Relaxed structures: In5S8

In In5S8, one In atom in 10 (4-fold site) was replaced by Al, Ge or Cd. All runs used one cell of 26 atoms, in which the atoms and the lattice relaxed.

In5S8 (I-4m2), relaxed in PBEsol:
{"group": "I-4m2", "cell": {"a": 7.534, "c": 10.685}, "sites": [["In", "2a", 0, 0, 0], ["In", "8i", 0, 0.234, 0.6166], ["S", "8i", 0, 0.2481, 0.3763], ["S", "8i", 0, 0.2688, 0.8651]]}

In5S8 (I-4m2), relaxed in HSE06:
{"group": "I-4m2", "cell": {"a": 7.576, "c": 10.765}, "sites": [["In", "2a", 0, 0, 0], ["In", "8i", 0, 0.2354, 0.6169], ["S", "8i", 0, 0.2442, 0.3781], ["S", "8i", 0, 0.2681, 0.8654]]}

In5S8 (I-4m2), relaxed in HISS:
{"group": "I-4m2", "cell": {"a": 7.518, "c": 10.715}, "sites": [["In", "2a", 0, 0, 0], ["In", "8i", 0, 0.2364, 0.6167], ["S", "8i", 0, 0.2439, 0.3783], ["S", "8i", 0, 0.2674, 0.8653]]}

Al substituting for In (4-fold site) in In5S8 (I-4m2), 1 in 10, relaxed in PBEsol:
{"group": "P-4m2", "cell": {"a": 7.462, "c": 10.582}, "sites": [["Al", "1a", 0, 0, 0], ["In", "1c", 0.5, 0.5, 0.5], ["In", "4j", 0, 0.2311, 0.6199], ["In", "4k", 0.2627, 0.5, 0.8862], ["S", "4j", 0, 0.2529, 0.3765], ["S", "4j", 0, 0.2532, 0.8745], ["S", "4k", 0.2295, 0.5, 0.6378], ["S", "4k", 0.2505, 0.5, 0.1268]]}

Al substituting for In (4-fold site) in In5S8 (I-4m2), 1 in 10, relaxed in r2SCAN:
{"group": "P-4m2", "cell": {"a": 7.517, "c": 10.649}, "sites": [["Al", "1a", 0, 0, 0], ["In", "1c", 0.5, 0.5, 0.5], ["In", "4j", 0, 0.232, 0.6207], ["In", "4k", 0.2618, 0.5, 0.8857], ["S", "4j", 0, 0.2499, 0.3778], ["S", "4j", 0, 0.252, 0.8754], ["S", "4k", 0.2301, 0.5, 0.6374], ["S", "4k", 0.2533, 0.5, 0.1254]]}

Al substituting for In (4-fold site) in In5S8 (I-4m2), 1 in 10, relaxed in HSE06:
{"group": "P-4m2", "cell": {"a": 7.501, "c": 10.665}, "sites": [["Al", "1a", 0, 0, 0], ["In", "1c", 0.5, 0.5, 0.5], ["In", "4j", 0, 0.2323, 0.6199], ["In", "4k", 0.2613, 0.5, 0.8862], ["S", "4j", 0, 0.249, 0.3782], ["S", "4j", 0, 0.2524, 0.8749], ["S", "4k", 0.2302, 0.5, 0.6378], ["S", "4k", 0.2543, 0.5, 0.1249]]}

Al substituting for In (4-fold site) in In5S8 (I-4m2), 1 in 10, relaxed in HISS:
{"group": "P-4m2", "cell": {"a": 7.436, "c": 10.643}, "sites": [["Al", "1a", 0, 0, 0], ["In", "1c", 0.5, 0.5, 0.5], ["In", "4j", 0, 0.2338, 0.6189], ["In", "4k", 0.2599, 0.5, 0.8866], ["S", "4j", 0, 0.2486, 0.3783], ["S", "4j", 0, 0.2526, 0.8744], ["S", "4k", 0.2314, 0.5, 0.6379], ["S", "4k", 0.2547, 0.5, 0.1245]]}

Ge substituting for In (4-fold site) in In5S8 (I-4m2), 1 in 10, relaxed in PBEsol:
{"group": "P-4m2", "cell": {"a": 7.489, "c": 10.585}, "sites": [["Ge", "1a", 0, 0, 0], ["In", "1c", 0.5, 0.5, 0.5], ["In", "4j", 0, 0.2292, 0.6159], ["In", "4k", 0.271, 0.5, 0.8861], ["S", "4j", 0, 0.2492, 0.8757], ["S", "4j", 0, 0.2516, 0.3749], ["S", "4k", 0.2272, 0.5, 0.6395], ["S", "4k", 0.2479, 0.5, 0.1249]]}

Ge substituting for In (4-fold site) in In5S8 (I-4m2), 1 in 10, relaxed in r2SCAN:
{"group": "P-4m2", "cell": {"a": 7.546, "c": 10.639}, "sites": [["Ge", "1a", 0, 0, 0], ["In", "1c", 0.5, 0.5, 0.5], ["In", "4j", 0, 0.2297, 0.6166], ["In", "4k", 0.271, 0.5, 0.8856], ["S", "4j", 0, 0.2472, 0.877], ["S", "4j", 0, 0.249, 0.3762], ["S", "4k", 0.2281, 0.5, 0.6392], ["S", "4k", 0.2504, 0.5, 0.1237]]}

Ge substituting for In (4-fold site) in In5S8 (I-4m2), 1 in 10, relaxed in HSE06:
{"group": "P-4m2", "cell": {"a": 7.55, "c": 10.605}, "sites": [["Ge", "1a", 0, 0, 0], ["In", "1c", 0.5, 0.5, 0.5], ["In", "4j", 0, 0.229, 0.6168], ["In", "4k", 0.2722, 0.5, 0.8852], ["S", "4j", 0, 0.2473, 0.8772], ["S", "4j", 0, 0.2477, 0.3766], ["S", "4k", 0.2276, 0.5, 0.639], ["S", "4k", 0.2513, 0.5, 0.1231]]}

Ge substituting for In (4-fold site) in In5S8 (I-4m2), 1 in 10, relaxed in HISS:
{"group": "P-4m2", "cell": {"a": 7.5, "c": 10.529}, "sites": [["Ge", "1a", 0, 0, 0], ["In", "1c", 0.5, 0.5, 0.5], ["In", "4j", 0, 0.2295, 0.617], ["In", "4k", 0.272, 0.5, 0.8848], ["S", "4j", 0, 0.2469, 0.8775], ["S", "4j", 0, 0.2473, 0.3767], ["S", "4k", 0.2279, 0.5, 0.639], ["S", "4k", 0.2515, 0.5, 0.1228]]}

Cd substituting for In (4-fold site) in In5S8 (I-4m2), 1 in 10, relaxed in PBEsol:
{"group": "P-4m2", "cell": {"a": 7.522, "c": 10.716}, "sites": [["Cd", "1a", 0, 0, 0], ["In", "1c", 0.5, 0.5, 0.5], ["In", "4j", 0, 0.2352, 0.619], ["In", "4k", 0.2602, 0.5, 0.8826], ["S", "4j", 0, 0.2491, 0.3782], ["S", "4j", 0, 0.2697, 0.8627], ["S", "4k", 0.233, 0.5, 0.6336], ["S", "4k", 0.2538, 0.5, 0.1238]]}

Cd substituting for In (4-fold site) in In5S8 (I-4m2), 1 in 10, relaxed in r2SCAN:
{"group": "P-4m2", "cell": {"a": 7.589, "c": 10.795}, "sites": [["Cd", "1a", 0, 0, 0], ["In", "1c", 0.5, 0.5, 0.5], ["In", "4j", 0, 0.2367, 0.6196], ["In", "4k", 0.2588, 0.5, 0.8815], ["S", "4j", 0, 0.2455, 0.3796], ["S", "4j", 0, 0.2703, 0.8624], ["S", "4k", 0.2338, 0.5, 0.6326], ["S", "4k", 0.2571, 0.5, 0.1221]]}

Cd substituting for In (4-fold site) in In5S8 (I-4m2), 1 in 10, relaxed in HSE06:
{"group": "P-4m2", "cell": {"a": 7.577, "c": 10.819}, "sites": [["Cd", "1a", 0, 0, 0], ["In", "1c", 0.5, 0.5, 0.5], ["In", "4j", 0, 0.2372, 0.6196], ["In", "4k", 0.2577, 0.5, 0.8816], ["S", "4j", 0, 0.2444, 0.3807], ["S", "4j", 0, 0.2706, 0.8616], ["S", "4k", 0.2339, 0.5, 0.633], ["S", "4k", 0.2587, 0.5, 0.1212]]}

Cd substituting for In (4-fold site) in In5S8 (I-4m2), 1 in 10, relaxed in HISS:
{"group": "P-4m2", "cell": {"a": 7.518, "c": 10.789}, "sites": [["Cd", "1a", 0, 0, 0], ["In", "1c", 0.5, 0.5, 0.5], ["In", "4j", 0, 0.2387, 0.6191], ["In", "4k", 0.2559, 0.5, 0.8821], ["S", "4j", 0, 0.2437, 0.3808], ["S", "4j", 0, 0.2704, 0.8613], ["S", "4k", 0.2345, 0.5, 0.6329], ["S", "4k", 0.2599, 0.5, 0.1214]]}
